Relaxed structures: Lu2Zr2O7

Films of Lu2Zr2O7 with (110) faces were cut to different thicknesses. Each has the bulk's composition, and bare surfaces. Indices refer to the conventional cell of the ordered crystal (C2/m). The in-plane lattice was held at the bulk's, and all atoms relaxed.

The (110) surface of Lu2Zr2O7 (C2/m), 5.4 Å film, relaxed in HSE06:
11
Lattice="5.5417 -0.0077 0 -0.5998 5.7653 0 0 0 17.8109" pbc="T T F"
O 1.401 1.092 6.688
O 3.802 3.848 6.674
Zr 2.467 2.593 7.391
Lu -0.252 5.168 7.417
O 1.171 3.828 8.287
O 3.36 1.771 8.905
O 4.949 5.48 9.524
Zr 4.254 0.95 10.42
Lu 0.831 4.148 10.394
O -0.223 2.458 11.123
O 2.319 5.46 11.137

The (110) surface of Lu2Zr2O7 (C2/m), 5.4 Å film, relaxed in PBEsol:
11
Lattice="5.5172 0 0 -0.5892 5.7157 0 0 0 17.8109" pbc="T T F"
O 1.393 1.071 6.678
O 3.805 3.826 6.664
Zr 2.462 2.573 7.38
Lu -0.252 5.13 7.432
O 1.168 3.804 8.283
O 3.348 1.761 8.905
O 4.938 5.434 9.527
Zr 4.234 0.949 10.431
Lu 0.841 4.108 10.379
O -0.214 2.452 11.133
O 2.301 5.412 11.146

The (110) surface of Lu2Zr2O7 (C2/m), 5.4 Å film, relaxed in r2SCAN:
11
Lattice="5.5379 -0.0021 0 -0.5936 5.7365 0 0 0 17.8109" pbc="T T F"
O 1.392 1.078 6.675
O 3.814 3.843 6.66
Zr 2.47 2.582 7.375
Lu -0.255 5.149 7.426
O 1.173 3.816 8.281
O 3.36 1.766 8.905
O 4.953 5.453 9.53
Zr 4.249 0.95 10.436
Lu 0.843 4.122 10.385
O -0.211 2.456 11.136
O 2.312 5.425 11.15

The (110) surface of Lu2Zr2O7 (C2/m), 16.3 Å film, relaxed in HSE06:
33
Lattice="5.5417 -0.0077 0 -0.5998 5.7653 0 0 0 28.6861" pbc="T T F"
O 3.669 3.765 6.608
O 1.331 1.026 6.73
Lu -0.304 5.023 7.32
Zr 2.364 2.549 7.428
O 1.071 3.75 8.394
O 3.352 1.795 8.917
O 4.677 5.337 9.305
Zr 4.166 0.804 10.356
Lu 0.54 4.077 10.543
O 5.217 2.214 11.23
O 1.941 5.718 11.272
O 2.032 3.069 12.032
O 4.681 5.308 11.96
Lu 1.15 1.181 12.662
Zr 3.055 4.5 12.913
O 1.935 5.704 14.003
O 3.95 3.547 14.343
O 0.422 1.398 14.683
Zr 4.844 2.594 15.773
Lu 1.808 0.155 16.024
O 3.218 1.785 16.726
O 0.326 4.032 16.654
O 0.416 1.383 17.414
O 2.682 4.88 17.456
Lu 1.818 3.024 18.143
Zr 4.333 0.525 18.33
O 3.222 1.757 19.381
O 4.547 5.299 19.769
O 1.286 3.351 20.292
Zr -0.007 4.552 21.258
Lu 2.662 2.079 21.366
O 1.627 0.31 21.956
O 4.23 3.329 22.078

The (110) surface of Lu2Zr2O7 (C2/m), 16.3 Å film, relaxed in PBEsol:
33
Lattice="5.5172 0 0 -0.5892 5.7157 0 0 0 28.6861" pbc="T T F"
O 3.634 3.813 6.63
O 1.306 1.054 6.76
Zr 2.334 2.588 7.45
Lu -0.328 5.035 7.372
O 1.03 3.762 8.434
O 3.349 1.862 8.937
O 4.64 5.358 9.346
Zr 4.106 0.865 10.405
Lu 0.515 4.074 10.561
O 5.144 2.27 11.319
O 1.902 5.68 11.282
O 2.044 3.01 11.974
O 4.658 5.302 11.974
Lu 1.126 1.181 12.676
Zr 3.043 4.443 12.89
O 1.9 5.623 13.99
O 3.937 3.522 14.343
O 0.457 1.422 14.696
Zr 4.831 2.601 15.796
Lu 1.82 0.148 16.01
O 3.216 1.743 16.712
O 0.313 4.035 16.713
O 0.454 1.365 17.404
O 2.731 4.774 17.368
Lu 1.842 2.97 18.125
Zr 4.357 0.463 18.281
O 3.234 1.687 19.34
O 4.525 5.183 19.749
O 1.327 3.283 20.252
Zr 0.022 4.456 21.236
Lu 2.685 2.009 21.314
O 1.64 0.275 21.926
O 4.24 3.231 22.056

The (110) surface of Lu2Zr2O7 (C2/m), 16.3 Å film, relaxed in r2SCAN:
33
Lattice="5.5379 -0.0021 0 -0.5936 5.7365 0 0 0 28.6861" pbc="T T F"
O 3.64 3.837 6.599
O 1.302 1.068 6.736
Lu -0.337 5.062 7.343
Zr 2.341 2.605 7.422
O 1.034 3.783 8.407
O 3.36 1.876 8.912
O 4.648 5.375 9.326
Zr 4.118 0.872 10.381
Lu 0.515 4.093 10.545
O 5.165 2.275 11.297
O 1.908 5.707 11.267
O 2.049 3.03 11.972
O 4.674 5.322 11.967
Lu 1.129 1.189 12.67
Zr 3.057 4.462 12.89
O 1.913 5.651 13.989
O 3.951 3.533 14.343
O 0.45 1.418 14.697
Zr 4.844 2.604 15.796
Lu 1.827 0.144 16.016
O 3.227 1.745 16.719
O 0.314 4.039 16.714
O 0.455 1.362 17.419
O 2.736 4.791 17.389
Lu 1.848 2.976 18.141
Zr 4.377 0.458 18.305
O 3.253 1.692 19.36
O 4.541 5.191 19.774
O 1.329 3.286 20.279
Lu 2.7 2.007 21.343
Zr 0.022 4.464 21.264
O 1.655 0.264 21.95
O 4.261 3.23 22.087
